Computed properties of Rb2Na2PBr (P4mm)

Rb2Na2PBr was modelled from Cs2Na2PBr (P4mm; itself made from CsNaSe by substitution) by replacing Cs by Rb.

How was it computed?
VASP relaxed the cell in PBE, with PBE PAW potentials (Na_pv, P, Br, Rb_sv), a 450 eV cutoff, Gaussian smearing of 0.02 eV. That geometry also served for the hybrid HSE06@PBE (GPAW) and MS2 (GPAW). A copy was also relaxed with the machine-learned potential PET-MAD-S 1.6.

Computing times, on virtual CPUs of a shared server
Method | k-points | One run
PBE (VASP) | 5×5×3 | not given
MS2 (GPAW) | 5×5×3 | 73 s on 2 CPUs
HSE06@PBE (GPAW) | 3×3×2 | 34 s on 2 CPUs
PET-MAD-S 1.6 | n/a | under 1 s on 1 CPU
One run is the wall time to compute the 6-atom cell from scratch, at fixed geometry with those k-points, plus any analysis of its bands, orbitals and charges, which differs between methods.

The formation energy's elemental references include the Br2 molecule and orthorhombic P.

What does the calculation predict?
Property | Method and value
Band gap (eV) | PBE gives 0.23, HSE06@PBE gives 0.84, MS2 gives 0.60
Formation energy (eV/atom) | PBE gives −0.754, PET-MAD-S 1.6 gives −0.931
Volume per atom (Å³) | PBE gives 33.95, PET-MAD-S 1.6 gives 32.83
Bulk modulus (GPa) | PBE gives 14, PET-MAD-S 1.6 gives 17
Harmonic-mean electron mass (m_e) | MS2 gives 0.196
Shear modulus (GPa) | PBE gives 7, PET-MAD-S 1.6 gives 9

The PBE gap is so narrow that the bands may be crossed or inverted. Local-orbital LDA in the program SIESTA disagrees on the volume per atom, giving 29.93 Å³.

What is known of its stability?
At 0 K, PBE finds no imaginary vibration at the zone centre.

Where are the atoms?
The crystal is tetragonal (P4mm). Its primitive cell in POSCAR format:
Rb2Na2PBr
1.0
5.0809 0 0
0 5.0809 0
0 0 7.8917
Na P Br Rb
2 1 1 2
Direct
0.5 0 0.9657
0 0.5 0.9657
0 0 0.8068
0.5 0.5 0.2309
0.5 0.5 0.6637
0 0 0.3672